Relaxed structures: AuCu

A uniaxial stress strained AuCu along [100]. Positive strain is tensile. The atoms and the rest of the lattice relaxed, so that the only stress is the imposed one.

AuCu (P4/mmm), relaxed in r2SCAN (our DFT code):
{"group": "P4/mmm", "cell": {"a": 2.808, "c": 3.688}, "sites": [["Au", "1d", 0.5, 0.5, 0.5], ["Cu", "1a", 0, 0, 0]]}

AuCu (P4/mmm), relaxed in AM05 (VASP):
{"group": "P4/mmm", "cell": {"a": 2.775, "c": 3.68}, "sites": [["Au", "1d", 0.5, 0.5, 0.5], ["Cu", "1a", 0, 0, 0]]}

AuCu (P4/mmm), relaxed in rMS-RPBEl (VASP):
{"group": "P4/mmm", "cell": {"a": 2.794, "c": 3.683}, "sites": [["Au", "1d", 0.5, 0.5, 0.5], ["Cu", "1a", 0, 0, 0]]}

AuCu (P4/mmm), relaxed in r2SCAN+SOC (our DFT code):
{"group": "P4/mmm", "cell": {"a": 2.798, "c": 3.688}, "sites": [["Au", "1d", 0.5, 0.5, 0.5], ["Cu", "1a", 0, 0, 0]]}

AuCu (P4/mmm), -2% uniaxial strain along [100], relaxed in r2SCAN (our DFT code):
{"group": "Pmmm", "cell": {"a": 2.751, "b": 2.937, "c": 3.582}, "sites": [["Au", "1h", 0.5, 0.5, 0.5], ["Cu", "1a", 0, 0, 0]]}

AuCu (P4/mmm), -2% uniaxial strain along [100], relaxed in r2SCAN+SOC (our DFT code):
{"group": "Pmmm", "cell": {"a": 2.742, "b": 2.928, "c": 3.581}, "sites": [["Au", "1h", 0.5, 0.5, 0.5], ["Cu", "1a", 0, 0, 0]]}

AuCu (P4/mmm), -1% uniaxial strain along [100], relaxed in r2SCAN (our DFT code):
{"group": "Pmmm", "cell": {"a": 2.779, "b": 2.823, "c": 3.696}, "sites": [["Au", "1h", 0.5, 0.5, 0.5], ["Cu", "1a", 0, 0, 0]]}

AuCu (P4/mmm), -1% uniaxial strain along [100], relaxed in PBEsol (our DFT code):
{"group": "Pmmm", "cell": {"a": 2.755, "b": 2.784, "c": 3.698}, "sites": [["Au", "1h", 0.5, 0.5, 0.5], ["Cu", "1a", 0, 0, 0]]}

AuCu (P4/mmm), -1% uniaxial strain along [100], relaxed in rMS-RPBEl (VASP):
{"group": "Pmmm", "cell": {"a": 2.766, "b": 2.797, "c": 3.704}, "sites": [["Au", "1h", 0.5, 0.5, 0.5], ["Cu", "1a", 0, 0, 0]]}

AuCu (P4/mmm), -1% uniaxial strain along [100], relaxed in r2SCAN+SOC (our DFT code):
{"group": "Pmmm", "cell": {"a": 2.77, "b": 2.801, "c": 3.713}, "sites": [["Au", "1h", 0.5, 0.5, 0.5], ["Cu", "1a", 0, 0, 0]]}

AuCu (P4/mmm), -1% uniaxial strain along [100], relaxed in HSE06 (our DFT code):
{"group": "Pmmm", "cell": {"a": 2.767, "b": 2.8, "c": 3.811}, "sites": [["Au", "1h", 0.5, 0.5, 0.5], ["Cu", "1a", 0, 0, 0]]}

AuCu (P4/mmm), +1% uniaxial strain along [100], relaxed in r2SCAN (our DFT code):
{"group": "Pmmm", "cell": {"a": 2.799, "b": 2.836, "c": 3.667}, "sites": [["Au", "1h", 0.5, 0.5, 0.5], ["Cu", "1a", 0, 0, 0]]}

AuCu (P4/mmm), +1% uniaxial strain along [100], relaxed in PBEsol (our DFT code):
{"group": "Pmmm", "cell": {"a": 2.779, "b": 2.811, "c": 3.647}, "sites": [["Au", "1h", 0.5, 0.5, 0.5], ["Cu", "1a", 0, 0, 0]]}

AuCu (P4/mmm), +1% uniaxial strain along [100], relaxed in rMS-RPBEl (VASP):
{"group": "Pmmm", "cell": {"a": 2.78, "b": 2.822, "c": 3.671}, "sites": [["Au", "1h", 0.5, 0.5, 0.5], ["Cu", "1a", 0, 0, 0]]}

AuCu (P4/mmm), +1% uniaxial strain along [100], relaxed in r2SCAN+SOC (our DFT code):
{"group": "Pmmm", "cell": {"a": 2.794, "b": 2.826, "c": 3.663}, "sites": [["Au", "1h", 0.5, 0.5, 0.5], ["Cu", "1a", 0, 0, 0]]}

AuCu (P4/mmm), +1% uniaxial strain along [100], relaxed in HSE06 (our DFT code):
{"group": "Pmmm", "cell": {"a": 2.791, "b": 2.823, "c": 3.775}, "sites": [["Au", "1h", 0.5, 0.5, 0.5], ["Cu", "1a", 0, 0, 0]]}

AuCu (P4/mmm), +2% uniaxial strain along [100], relaxed in r2SCAN (our DFT code):
{"group": "Pmmm", "cell": {"a": 2.8, "b": 2.864, "c": 3.626}, "sites": [["Au", "1h", 0.5, 0.5, 0.5], ["Cu", "1a", 0, 0, 0]]}

AuCu (P4/mmm), +2% uniaxial strain along [100], relaxed in PBEsol (our DFT code):
{"group": "Pmmm", "cell": {"a": 2.778, "b": 2.839, "c": 3.609}, "sites": [["Au", "1h", 0.5, 0.5, 0.5], ["Cu", "1a", 0, 0, 0]]}

AuCu (P4/mmm), +2% uniaxial strain along [100], relaxed in AM05 (VASP):
{"group": "Pmmm", "cell": {"a": 2.771, "b": 2.83, "c": 3.621}, "sites": [["Au", "1h", 0.5, 0.5, 0.5], ["Cu", "1a", 0, 0, 0]]}

AuCu (P4/mmm), +2% uniaxial strain along [100], relaxed in rMS-RPBEl (VASP):
{"group": "Pmmm", "cell": {"a": 2.774, "b": 2.85, "c": 3.642}, "sites": [["Au", "1h", 0.5, 0.5, 0.5], ["Cu", "1a", 0, 0, 0]]}

AuCu (P4/mmm), +2% uniaxial strain along [100], relaxed in r2SCAN+SOC (our DFT code):
{"group": "Pmmm", "cell": {"a": 2.795, "b": 2.854, "c": 3.623}, "sites": [["Au", "1h", 0.5, 0.5, 0.5], ["Cu", "1a", 0, 0, 0]]}

AuCu (P4/mmm), +2% uniaxial strain along [100], relaxed in HSE06 (our DFT code):
{"group": "Pmmm", "cell": {"a": 2.796, "b": 2.851, "c": 3.736}, "sites": [["Au", "1h", 0.5, 0.5, 0.5], ["Cu", "1a", 0, 0, 0]]}

AuCu (P4/mmm), +2% uniaxial strain along [100], other dimensions held, relaxed in r2SCAN (our DFT code):
{"group": "Pmmm", "cell": {"a": 2.808, "b": 2.864, "c": 3.688}, "sites": [["Au", "1h", 0.5, 0.5, 0.5], ["Cu", "1a", 0, 0, 0]]}

AuCu (P4/mmm), +2% uniaxial strain along [100], other dimensions held, relaxed in PBEsol (our DFT code):
{"group": "Pmmm", "cell": {"a": 2.783, "b": 2.839, "c": 3.671}, "sites": [["Au", "1h", 0.5, 0.5, 0.5], ["Cu", "1a", 0, 0, 0]]}

AuCu (P4/mmm), +2% uniaxial strain along [100], other dimensions held, relaxed in rMS-RPBEl (VASP):
{"group": "Pmmm", "cell": {"a": 2.794, "b": 2.85, "c": 3.682}, "sites": [["Au", "1h", 0.5, 0.5, 0.5], ["Cu", "1a", 0, 0, 0]]}

AuCu (P4/mmm), +2% uniaxial strain along [100], other dimensions held, relaxed in r2SCAN+SOC (our DFT code):
{"group": "Pmmm", "cell": {"a": 2.798, "b": 2.854, "c": 3.688}, "sites": [["Au", "1h", 0.5, 0.5, 0.5], ["Cu", "1a", 0, 0, 0]]}

AuCu (P4/mmm), +2% uniaxial strain along [100], other dimensions held, relaxed in HSE06 (our DFT code):
{"group": "Pmmm", "cell": {"a": 2.795, "b": 2.851, "c": 3.794}, "sites": [["Au", "1h", 0.5, 0.5, 0.5], ["Cu", "1a", 0, 0, 0]]}
